Relaxed structures: Pb3Cd2Se5

Films of Pb3Cd2Se5 with (010) faces were cut to different thicknesses. Each has the bulk's composition, and bare surfaces. The in-plane lattice was held at the bulk's, and all atoms relaxed.

Pb3Cd2Se5 (C2/m), relaxed in r2SCAN (VASP):
{"group": "C2/m", "cell": {"a": 13.196, "b": 6.065, "c": 9.377, "beta": 134.14}, "sites": [["Cd", "4i", 0.2006, 0, 0.1003], ["Pb", "2c", 0, 0, 0.5], ["Pb", "4i", 0.0991, 0.5, 0.2948], ["Se", "2d", 0, 0.5, 0.5], ["Se", "4i", 0.0933, 0, 0.2722], ["Se", "4i", 0.2052, 0.5, 0.0866]]}

Pb3Cd2Se5 (C2/m), relaxed in PBEsol (VASP):
{"group": "C2/m", "cell": {"a": 13.071, "b": 5.99, "c": 9.277, "beta": 134.28}, "sites": [["Cd", "4i", 0.2026, 0, 0.1035], ["Pb", "2c", 0, 0, 0.5], ["Pb", "4i", 0.1014, 0.5, 0.2965], ["Se", "2d", 0, 0.5, 0.5], ["Se", "4i", 0.0919, 0, 0.2709], ["Se", "4i", 0.2047, 0.5, 0.0866]]}

The (010) surface of Pb3Cd2Se5 (C2/m), 6.0 Å film, relaxed in r2SCAN (VASP):
20
Lattice="9.473 -0.0132 0 -0.1727 9.3755 0 0 0 15.9905" pbc="T T F"
Se 1.957 1.243 6.25
Se 7.343 8.12 6.25
Pb 4.736 -0.007 6.384
Pb 8.513 1.877 6.469
Pb 0.787 7.485 6.469
Se 5.567 3.039 6.708
Se 3.733 6.323 6.708
Se -0.086 4.688 6.804
Cd 2.786 3.749 7.031
Cd 6.515 5.613 7.031
Cd 1.865 0.932 8.959
Cd 7.436 8.43 8.959
Se 4.736 -0.007 9.187
Se 8.556 1.629 9.282
Se 0.744 7.734 9.282
Pb 5.61 2.791 9.522
Pb 3.69 6.572 9.522
Pb -0.086 4.688 9.607
Se 2.693 3.438 9.74
Se 6.607 5.924 9.74

The (010) surface of Pb3Cd2Se5 (C2/m), 6.0 Å film, relaxed in PBEsol (VASP):
20
Lattice="9.3598 0.0039 0 -0.1539 9.2751 0 0 0 15.9905" pbc="T T F"
Se 1.932 1.215 6.259
Se 7.274 8.064 6.259
Pb 4.68 0.002 6.426
Pb 8.393 1.842 6.523
Pb 0.813 7.437 6.523
Se 5.492 3.018 6.66
Se 3.714 6.261 6.66
Se -0.077 4.638 6.768
Cd 2.734 3.723 7.038
Cd 6.472 5.556 7.038
Cd 1.869 0.916 8.952
Cd 7.337 8.363 8.952
Se 4.68 0.002 9.223
Se 8.471 1.626 9.331
Se 0.735 7.653 9.331
Pb 5.57 2.801 9.468
Pb 3.636 6.478 9.468
Pb -0.077 4.638 9.564
Se 2.671 3.424 9.732
Se 6.535 5.855 9.732

The (010) surface of Pb3Cd2Se5 (C2/m), 9.0 Å film, relaxed in r2SCAN (VASP):
30
Lattice="9.473 -0.0132 0 -0.1727 9.3755 0 0 0 18.981" pbc="T T F"
Se 5.57 2.985 6.396
Se -0.086 4.688 6.43
Se 3.731 6.378 6.396
Pb 4.736 -0.007 6.569
Pb 8.512 1.917 6.558
Pb 0.789 7.445 6.558
Se 1.937 1.164 6.721
Cd 2.838 3.795 6.724
Cd 6.463 5.568 6.724
Se 7.363 8.199 6.721
Se 4.736 -0.007 9.49
Cd 1.894 0.981 9.49
Se 8.49 1.709 9.49
Pb 5.615 2.861 9.49
Se 2.721 3.666 9.49
Pb -0.086 4.688 9.49
Se 6.579 5.697 9.49
Pb 3.686 6.501 9.49
Se 0.81 7.654 9.49
Cd 7.407 8.381 9.49
Se 1.937 1.164 12.26
Cd 2.838 3.795 12.257
Cd 6.463 5.568 12.257
Se 7.363 8.199 12.26
Pb 4.736 -0.007 12.412
Pb 8.512 1.917 12.423
Pb 0.789 7.445 12.423
Se 5.57 2.985 12.585
Se -0.086 4.688 12.551
Se 3.731 6.378 12.585

The (010) surface of Pb3Cd2Se5 (C2/m), 9.0 Å film, relaxed in PBEsol (VASP):
30
Lattice="9.3598 0.0039 0 -0.1539 9.2751 0 0 0 18.981" pbc="T T F"
Se 5.488 2.956 6.422
Se 3.718 6.323 6.422
Se -0.077 4.638 6.453
Pb 4.68 0.002 6.594
Pb 8.381 1.892 6.586
Pb 0.825 7.387 6.586
Se 1.905 1.145 6.758
Cd 2.774 3.778 6.75
Cd 6.432 5.501 6.75
Se 7.301 8.134 6.758
Se 4.68 0.002 9.49
Cd 1.878 0.959 9.49
Se 8.392 1.703 9.49
Pb 5.555 2.847 9.49
Se 2.687 3.616 9.49
Pb -0.077 4.638 9.49
Se 6.519 5.663 9.49
Pb 3.651 6.432 9.49
Se 0.814 7.576 9.49
Cd 7.327 8.32 9.49
Se 1.905 1.145 12.223
Cd 2.774 3.778 12.231
Cd 6.432 5.501 12.231
Se 7.301 8.134 12.223
Pb 4.68 0.002 12.387
Pb 8.381 1.892 12.395
Pb 0.825 7.387 12.395
Se -0.077 4.638 12.528
Se 5.488 2.956 12.559
Se 3.718 6.323 12.559

The (010) surface of Pb3Cd2Se5 (C2/m), 12.0 Å film, relaxed in r2SCAN (VASP):
40
Lattice="9.473 -0.0132 0 -0.1727 9.3755 0 0 0 21.9714" pbc="T T F"
Pb 4.736 -0.007 6.423
Pb 8.545 1.866 6.457
Se 5.56 3.039 6.501
Se 3.74 6.323 6.501
Pb 0.755 7.497 6.457
Se 1.963 1.215 6.597
Se -0.086 4.688 6.566
Se 7.337 8.147 6.597
Cd 2.81 3.788 6.88
Cd 6.49 5.575 6.88
Se 4.736 -0.007 9.238
Se 8.53 1.696 9.284
Se 0.77 7.666 9.284
Cd 1.897 0.948 9.359
Pb 5.647 2.827 9.409
Pb 3.653 6.535 9.409
Cd 7.403 8.414 9.359
Pb -0.086 4.688 9.46
Se 2.737 3.623 9.708
Se 6.564 5.739 9.708
Se 1.914 1.058 12.263
Se 7.387 8.304 12.263
Pb 4.736 -0.007 12.511
Pb 8.476 1.841 12.563
Cd 2.753 3.733 12.612
Cd 6.547 5.629 12.612
Pb 0.824 7.522 12.563
Se 5.593 2.972 12.688
Se -0.086 4.688 12.734
Se 3.708 6.39 12.688
Cd 1.84 0.893 15.092
Cd 7.461 8.469 15.092
Se 4.736 -0.007 15.405
Se 2.687 3.466 15.375
Se 6.614 5.896 15.375
Se 8.563 1.629 15.471
Pb 5.578 2.802 15.514
Pb -0.086 4.688 15.549
Pb 3.722 6.56 15.514
Se 0.737 7.733 15.471

The (010) surface of Pb3Cd2Se5 (C2/m), 12.0 Å film, relaxed in PBEsol (VASP):
40
Lattice="9.3598 0.0039 0 -0.1539 9.2751 0 0 0 21.9714" pbc="T T F"
Pb 4.68 0.002 6.495
Pb 8.407 1.846 6.534
Se 5.48 3.01 6.514
Se 3.726 6.269 6.514
Pb 0.799 7.433 6.534
Se -0.077 4.638 6.586
Se 1.932 1.186 6.664
Se 7.274 8.093 6.664
Cd 2.754 3.769 6.927
Cd 6.452 5.51 6.927
Se 4.68 0.002 9.309
Cd 1.888 0.926 9.391
Se 8.433 1.696 9.357
Pb 5.588 2.819 9.429
Pb 3.618 6.46 9.429
Se 0.773 7.582 9.357
Cd 7.318 8.353 9.391
Pb -0.077 4.638 9.484
Se 2.706 3.579 9.727
Se 6.5 5.7 9.727
Se 1.897 1.061 12.244
Se 7.309 8.218 12.244
Pb 4.68 0.002 12.488
Pb 8.374 1.824 12.543
Pb 0.832 7.455 12.543
Se 5.53 2.947 12.615
Cd 2.715 3.713 12.58
Cd 6.491 5.566 12.58
Se 3.676 6.332 12.615
Se -0.077 4.638 12.662
Cd 1.849 0.87 15.045
Cd 7.357 8.408 15.045
Se 2.671 3.453 15.307
Se 6.534 5.826 15.307
Se 4.68 0.002 15.385
Pb 5.555 2.798 15.438
Pb 3.65 6.481 15.438
Se 8.483 1.633 15.458
Pb -0.077 4.638 15.477
Se 0.723 7.646 15.458
